Relaxed structures: InGaSb2

Biaxial strain was applied to InGaSb2 in the (0001) plane. Positive strain is tensile. Indices refer to the conventional cell of the ordered crystal (R3m). On the cubic axes of the simpler crystal in which Ga and In aren't told apart, (0001) is of the type {111}. The atoms and the rest of the lattice relaxed, so that the only stress is the imposed one.

InGaSb2 (R3m), relaxed in WC (SIESTA):
{"group": "R3m", "cell": {"a": 4.494, "c": 22.074}, "sites": [["Ga", "3a", 0, 0, 0.9997], ["In", "3a", 0, 0, 0.5007], ["Sb", "3a", 0, 0, 0.1205], ["Sb", "3a", 0, 0, 0.6291]]}

InGaSb2 (R3m), -1.5% biaxial strain in the (0001) plane, relaxed in PBEsol (VASP):
{"group": "R3m", "cell": {"a": 4.4, "c": 22.128}, "sites": [["Ga", "3a", 0, 0, 0.9998], ["In", "3a", 0, 0, 0.4985], ["Sb", "3a", 0, 0, 0.3713], ["Sb", "3a", 0, 0, 0.8803]]}

InGaSb2 (R3m), -1.5% biaxial strain in the (0001) plane, relaxed in r2SCAN (VASP):
{"group": "R3m", "cell": {"a": 4.42, "c": 22.226}, "sites": [["Ga", "3a", 0, 0, 0.9997], ["In", "3a", 0, 0, 0.4986], ["Sb", "3a", 0, 0, 0.3713], ["Sb", "3a", 0, 0, 0.8803]]}

InGaSb2 (R3m), -0.75% biaxial strain in the (0001) plane, relaxed in PBEsol (VASP):
{"group": "R3m", "cell": {"a": 4.433, "c": 22.035}, "sites": [["Ga", "3a", 0, 0, 0], ["In", "3a", 0, 0, 0.4989], ["Sb", "3a", 0, 0, 0.3711], ["Sb", "3a", 0, 0, 0.88]]}

InGaSb2 (R3m), -0.75% biaxial strain in the (0001) plane, relaxed in r2SCAN (VASP):
{"group": "R3m", "cell": {"a": 4.454, "c": 22.14}, "sites": [["Ga", "3a", 0, 0, 0.9999], ["In", "3a", 0, 0, 0.499], ["Sb", "3a", 0, 0, 0.3711], ["Sb", "3a", 0, 0, 0.88]]}

InGaSb2 (R3m), +0.75% biaxial strain in the (0001) plane, relaxed in PBEsol (VASP):
{"group": "R3m", "cell": {"a": 4.5, "c": 21.851}, "sites": [["Ga", "3a", 0, 0, 0.0005], ["In", "3a", 0, 0, 0.4997], ["Sb", "3a", 0, 0, 0.3706], ["Sb", "3a", 0, 0, 0.8792]]}

InGaSb2 (R3m), +0.75% biaxial strain in the (0001) plane, relaxed in r2SCAN (VASP):
{"group": "R3m", "cell": {"a": 4.521, "c": 21.97}, "sites": [["Ga", "3a", 0, 0, 0.9998], ["In", "3a", 0, 0, 0.5002], ["Sb", "3a", 0, 0, 0.1208], ["Sb", "3a", 0, 0, 0.6293]]}

InGaSb2 (R3m), +1.5% biaxial strain in the (0001) plane, relaxed in PBEsol (VASP):
{"group": "R3m", "cell": {"a": 4.534, "c": 21.754}, "sites": [["Ga", "3a", 0, 0, 0.0007], ["In", "3a", 0, 0, 0.5001], ["Sb", "3a", 0, 0, 0.3703], ["Sb", "3a", 0, 0, 0.8789]]}

InGaSb2 (R3m), +1.5% biaxial strain in the (0001) plane, relaxed in r2SCAN (VASP):
{"group": "R3m", "cell": {"a": 4.555, "c": 21.88}, "sites": [["Ga", "3a", 0, 0, 0.9996], ["In", "3a", 0, 0, 0.4998], ["Sb", "3a", 0, 0, 0.1211], ["Sb", "3a", 0, 0, 0.6295]]}

InGaSb2 (R3m), +1.5% biaxial strain in the (0001) plane, relaxed in WC (SIESTA):
{"group": "R3m", "cell": {"a": 4.561, "c": 21.88}, "sites": [["Ga", "3a", 0, 0, 0.0008], ["In", "3a", 0, 0, 0.5001], ["Sb", "3a", 0, 0, 0.3704], ["Sb", "3a", 0, 0, 0.8788]]}

InGaSb2 (R3m), +1.5% biaxial strain in the (0001) plane, other dimensions held, relaxed in PBEsol (VASP):
{"group": "R3m", "cell": {"a": 4.534, "c": 21.944}, "sites": [["Ga", "3a", 0, 0, 0.0005], ["In", "3a", 0, 0, 0.4999], ["Sb", "3a", 0, 0, 0.3706], ["Sb", "3a", 0, 0, 0.8791]]}

InGaSb2 (R3m), +1.5% biaxial strain in the (0001) plane, other dimensions held, relaxed in r2SCAN (VASP):
{"group": "R3m", "cell": {"a": 4.555, "c": 22.061}, "sites": [["Ga", "3a", 0, 0, 0.9998], ["In", "3a", 0, 0, 0.5], ["Sb", "3a", 0, 0, 0.1209], ["Sb", "3a", 0, 0, 0.6293]]}
